Relaxed structures: Sc2Nb3Ge3

In Sc2Nb3Ge3, one Ge atom in 12 (site 2 of 4) was replaced by As or Sb. All runs used one cell of 32 atoms, in which the atoms and the lattice relaxed.

Sc2Nb3Ge3 (Amm2), relaxed in r2SCAN:
{"group": "Amm2", "cell": {"a": 5.412, "b": 13.653, "c": 7.784}, "sites": [["Ge", "2a", 0, 0, 0.3608], ["Ge", "2b", 0.5, 0, 0.1383], ["Ge", "4d", 0, 0.1949, 0.9483], ["Ge", "4e", 0.5, 0.1928, 0.5611], ["Nb", "4e", 0.5, 0.1341, 0.888], ["Nb", "8f", 0.25, 0.167, 0.2527], ["Sc", "2a", 0, 0, 0.9988], ["Sc", "2b", 0.5, 0, 0.5009], ["Sc", "4d", 0, 0.127, 0.6259]]}

Sc2Nb3Ge3 (Amm2), relaxed in PBEsol:
{"group": "Amm2", "cell": {"a": 5.363, "b": 13.54, "c": 7.727}, "sites": [["Ge", "2a", 0, 0, 0.3592], ["Ge", "2b", 0.5, 0, 0.14], ["Ge", "4d", 0, 0.1955, 0.9487], ["Ge", "4e", 0.5, 0.1936, 0.5603], ["Nb", "4e", 0.5, 0.1332, 0.8872], ["Nb", "8f", 0.2499, 0.1669, 0.2527], ["Sc", "2a", 0, 0, 0.9976], ["Sc", "2b", 0.5, 0, 0.5028], ["Sc", "4d", 0, 0.1263, 0.6267]]}

Sc2Nb3Ge3 (Amm2), relaxed in HSE06:
{"group": "Amm2", "cell": {"a": 5.394, "b": 13.607, "c": 7.757}, "sites": [["Ge", "2a", 0, 0, 0.3588], ["Ge", "2b", 0.5, 0, 0.1401], ["Ge", "4d", 0, 0.1955, 0.9489], ["Ge", "4e", 0.5, 0.1934, 0.5602], ["Nb", "4e", 0.5, 0.1336, 0.8875], ["Nb", "8f", 0.2501, 0.167, 0.2528], ["Sc", "2a", 0, 0, 0.9975], ["Sc", "2b", 0.5, 0, 0.5025], ["Sc", "4d", 0, 0.1263, 0.6263]]}

As substituting for Ge (site 2 of 4) in Sc2Nb3Ge3 (Amm2), 1 in 12, relaxed in r2SCAN:
{"group": "Imm2", "cell": {"a": 10.823, "b": 13.649, "c": 7.782}, "sites": [["As", "2a", 0, 0, 0.1157], ["Ge", "2b", 0, 0.5, 0.6122], ["Ge", "4c", 0.2474, 0.5, 0.3864], ["Ge", "4d", 0, 0.1925, 0.6891], ["Ge", "4d", 0, 0.3075, 0.1883], ["Ge", "8e", 0.2495, 0.3052, 0.8022], ["Nb", "4d", 0, 0.1357, 0.3624], ["Nb", "4d", 0, 0.3654, 0.8616], ["Nb", "8e", 0.125, 0.333, 0.4973], ["Nb", "8e", 0.1251, 0.1664, 0.9975], ["Sc", "2a", 0, 0, 0.7524], ["Sc", "2b", 0, 0.5, 0.2484], ["Sc", "4c", 0.2491, 0, 0.2498], ["Sc", "8e", 0.2497, 0.1272, 0.624]]}

As substituting for Ge (site 2 of 4) in Sc2Nb3Ge3 (Amm2), 1 in 12, relaxed in PBEsol:
{"group": "Imm2", "cell": {"a": 10.726, "b": 13.535, "c": 7.724}, "sites": [["As", "2a", 0, 0, 0.3867], ["Ge", "2b", 0, 0.5, 0.8896], ["Ge", "4c", 0.2474, 0.5, 0.1116], ["Ge", "4d", 0, 0.1933, 0.8102], ["Ge", "4d", 0, 0.3066, 0.3108], ["Ge", "8e", 0.2494, 0.3045, 0.6982], ["Nb", "4d", 0, 0.1343, 0.1371], ["Nb", "4d", 0, 0.3664, 0.6375], ["Nb", "8e", 0.1251, 0.333, 0.0026], ["Nb", "8e", 0.1252, 0.1662, 0.5024], ["Sc", "2a", 0, 0, 0.75], ["Sc", "2b", 0, 0.5, 0.2537], ["Sc", "4c", 0.2491, 0, 0.2487], ["Sc", "8e", 0.2497, 0.1264, 0.8768]]}

As substituting for Ge (site 2 of 4) in Sc2Nb3Ge3 (Amm2), 1 in 12, relaxed in HSE06:
{"group": "Imm2", "cell": {"a": 10.787, "b": 13.597, "c": 7.757}, "sites": [["As", "2a", 0, 0, 0.1137], ["Ge", "2b", 0, 0.5, 0.6105], ["Ge", "4c", 0.2472, 0.5, 0.3881], ["Ge", "4d", 0, 0.1933, 0.69], ["Ge", "4d", 0, 0.3067, 0.1892], ["Ge", "8e", 0.2494, 0.3046, 0.8016], ["Nb", "4d", 0, 0.1349, 0.3628], ["Nb", "4d", 0, 0.3662, 0.8623], ["Nb", "8e", 0.1249, 0.3329, 0.4973], ["Nb", "8e", 0.125, 0.1662, 0.9976], ["Sc", "2a", 0, 0, 0.7506], ["Sc", "2b", 0, 0.5, 0.2466], ["Sc", "4c", 0.249, 0, 0.2507], ["Sc", "8e", 0.2498, 0.1264, 0.6235]]}

Sb substituting for Ge (site 2 of 4) in Sc2Nb3Ge3 (Amm2), 1 in 12, relaxed in r2SCAN:
{"group": "Imm2", "cell": {"a": 10.859, "b": 13.775, "c": 7.8}, "sites": [["Ge", "2b", 0, 0.5, 0.6108], ["Ge", "4c", 0.2497, 0.5, 0.388], ["Ge", "4d", 0, 0.1937, 0.6915], ["Ge", "4d", 0, 0.3095, 0.1863], ["Ge", "8e", 0.2499, 0.1942, 0.3017], ["Nb", "4d", 0, 0.143, 0.3673], ["Nb", "4d", 0, 0.3657, 0.8603], ["Nb", "8e", 0.1245, 0.3334, 0.4967], ["Nb", "8e", 0.1263, 0.1698, 0.9957], ["Sb", "2a", 0, 0, 0.1157], ["Sc", "2a", 0, 0, 0.7383], ["Sc", "2b", 0, 0.5, 0.2483], ["Sc", "4c", 0.2442, 0.5, 0.7549], ["Sc", "8e", 0.2496, 0.1279, 0.6253]]}

Sb substituting for Ge (site 2 of 4) in Sc2Nb3Ge3 (Amm2), 1 in 12, relaxed in PBEsol:
{"group": "Imm2", "cell": {"a": 10.759, "b": 13.66, "c": 7.743}, "sites": [["Ge", "2b", 0, 0.5, 0.6089], ["Ge", "4c", 0.2497, 0.5, 0.3899], ["Ge", "4d", 0, 0.1946, 0.6922], ["Ge", "4d", 0, 0.3086, 0.1872], ["Ge", "8e", 0.2498, 0.1948, 0.3013], ["Nb", "4d", 0, 0.1417, 0.3679], ["Nb", "4d", 0, 0.3667, 0.8611], ["Nb", "8e", 0.1246, 0.3334, 0.4968], ["Nb", "8e", 0.1265, 0.1698, 0.9957], ["Sb", "2a", 0, 0, 0.1134], ["Sc", "2a", 0, 0, 0.736], ["Sc", "2b", 0, 0.5, 0.2463], ["Sc", "4c", 0.2445, 0.5, 0.7562], ["Sc", "8e", 0.2495, 0.1272, 0.6246]]}

Sb substituting for Ge (site 2 of 4) in Sc2Nb3Ge3 (Amm2), 1 in 12, relaxed in HSE06:
{"group": "Imm2", "cell": {"a": 10.822, "b": 13.723, "c": 7.774}, "sites": [["Ge", "2b", 0, 0.5, 0.6091], ["Ge", "4c", 0.2496, 0.5, 0.3899], ["Ge", "4d", 0, 0.1945, 0.6924], ["Ge", "4d", 0, 0.3088, 0.1871], ["Ge", "8e", 0.2499, 0.1948, 0.3011], ["Nb", "4d", 0, 0.1425, 0.3678], ["Nb", "4d", 0, 0.3664, 0.861], ["Nb", "8e", 0.1245, 0.3333, 0.4965], ["Nb", "8e", 0.1262, 0.1697, 0.9957], ["Sb", "2a", 0, 0, 0.1142], ["Sc", "2a", 0, 0, 0.7371], ["Sc", "2b", 0, 0.5, 0.2463], ["Sc", "4c", 0.2446, 0.5, 0.756], ["Sc", "8e", 0.2494, 0.1272, 0.6248]]}
